MnRuGe (P63/mmc)

MnRuGe was modelled from MnCoGe (P63/mmc) by replacing Co by Ru.

We optimised the atoms and lattice with plane-wave PBEsol in VASP, keeping the symmetry. We then ran the hybrid HSE06 (our DFT code) on the result.

Computing times, on virtual CPUs of a shared AMD EPYC server
Method | k-points | One run
PBEsol (VASP) | 11×11×8 | not given
r2SCAN (our DFT code) | 11×11×8 | 42 s on 1 CPU
HISS (our DFT code) | 9×9×7 | 35 s on 12 CPUs
HSE06 (our DFT code) | 9×9×7 | 38 s on 12 CPUs
RPA@PBEsol (VASP) | n/a | not given
PBEsol+DMFT (w2dynamics) | 16×16×12 | not given
One run is the wall time to compute the 6-atom cell from scratch, at fixed geometry with those k-points, plus any analysis of its bands, orbitals and charges, which differs between methods. The RPA's time for a cell covers about twenty starts of its program, on the primitive cell and several k-meshes, which count as one run. DMFT's k-points and times are for primitive cells, which can have fewer atoms, and one run covers its bands and all the iterations of its loop.

A machine-learned potential finds that this structure, once disturbed, distorts and gains at least 40 meV per atom. The formation energy's elemental references include antiferromagnetic fcc Mn. The anisotropy is the energy with the spins across an axis, as a mean over such directions, less that with them along it. Here that axis is the crystal's main axis of symmetry. It is the spin-orbit part alone, with no dipolar or shape energy, for a perfectly ordered crystal at 0 K, from the magnetic force theorem on a finer k-mesh than the one listed (in the first method, 18×18×13). In tests on 17 metals, PBEsol gave the measured sign for 16, but came within a factor of two for only 10. HSE06 tends to make a metal's bands too wide and its moments too large, so a GGA is often nearer to measurement. Bulk MnRuGe was computed with parallel spins. At its relaxed geometry under PBEsol, the lower of two antiparallel starts ends within 15 meV per magnetic atom, so the true order is left open.

Method | Formation energy (eV/atom) | Spin moment per atom (μB) | Volume per atom (Å³) | Magnetocrystalline anisotropy (positive for an easy axis), in meV/atom
PBEsol | −0.140 | 0.87 | 13.19 | −0.049
HSE06 | n/a | 1.21 | n/a | n/a

It has no band gap in PBEsol, and the states at the Fermi level are mainly Mn d and Ru d. It has none in HISS or HSE06 either. Dynamical mean-field theory (PBEsol+DMFT in w2dynamics; U = 6 eV and J = 0.76 eV on Mn d; U = 4.7 eV and J = 0.62 eV on Ru d) describes the paramagnet at 600 K. Such results depend on U and J. The paramagnet is a bad metal, in which d electrons of Mn scatter too strongly to form quasiparticles, so it has no mass enhancement. It has unscreened d moments of up to 3.1 μB.

At 0 K, PBEsol finds it unstable, with imaginary vibration at the zone centre (down to 89i cm⁻¹). The RPA's numerical error is about 5 meV per atom in a crystal with a clear gap and 15 in one without (40 in a magnetic metal), or at times three times that, so it doesn't resolve smaller differences. Its formation energies count from magnetic elements whose own energies can be 0.1 to 0.2 eV per atom off. In RPA@PBEsol (VASP), at the PBEsol geometry and so with some strain energy, this crystal's formation energy from the elements is −0.172 eV/atom.

The crystal is hexagonal (P63/mmc). Its primitive cell in POSCAR format:
MnRuGe
1.0
4.2348 0 0
-2.1174 3.6674 0
0 0 5.0965
Mn Ru Ge
2 2 2
Direct
0 0 0
0 0 0.5
0.3333 0.6667 0.25
0.6667 0.3333 0.75
0.3333 0.6667 0.75
0.6667 0.3333 0.25